Relaxed structures: Hf3ZrO8

One point defect at a time was put into Hf3ZrO8: Hf vacancy (site 1 of 2); Hf vacancy (site 2 of 2). The perfect cell has 24 atoms. Its lattice was held, and the atoms relaxed.

A neutral Hf vacancy (site 1 of 2) in Hf3ZrO8 (I-42m), 24-atom cell, spin-polarized, relaxed in PBE (GPAW):
23
Lattice="-2.5507 2.5507 5.2353 2.5507 -2.5507 5.2353 5.1014 5.1014 0" pbc="T T T"
O 1.384 1.274 1.441
O 3.838 3.731 1.556
Hf 5.101 2.551 2.623
Hf 2.551 0 2.704
O 3.904 1.295 3.694
O 6.299 3.806 3.694
O 1.278 3.913 3.785
O 3.824 6.289 3.785
O 1.406 1.15 4.175
O 3.727 3.875 4.18
Zr 2.594 -2.498 5.231
Hf 0.03 -0.005 5.243
Hf 5.071 0.005 5.243
Zr 2.508 2.498 5.231
O -1.231 1.351 6.318
O 3.929 1.431 6.264
O 1.231 3.75 6.318
O 6.274 3.671 6.264
O 1.167 1.277 6.676
O 3.814 3.921 6.792
Hf 5.101 2.551 7.757
O 1.144 1.401 9.41
O 3.925 3.777 9.415

A neutral Hf vacancy (site 2 of 2) in Hf3ZrO8 (I-42m), 24-atom cell, spin-polarized, relaxed in PBE (GPAW):
{"group": "Amm2", "cell": {"a": 7.215, "b": 7.215, "c": 10.471}, "sites": [["Hf", "2b", 0.5, 0, 0.9985], ["Hf", "8f", 0.244, 0.2485, 0.7499], ["O", "4c", 0.2421, 0, 0.1461], ["O", "4c", 0.2577, 0, 0.8967], ["O", "4c", 0.26, 0, 0.3866], ["O", "4c", 0.2733, 0, 0.6514], ["O", "4d", 0, 0.2283, 0.8527], ["O", "4d", 0, 0.2387, 0.1144], ["O", "4e", 0.5, 0.2404, 0.1015], ["O", "4e", 0.5, 0.2405, 0.3507], ["Zr", "2a", 0, 0, 0.992], ["Zr", "2b", 0.5, 0, 0.51]]}
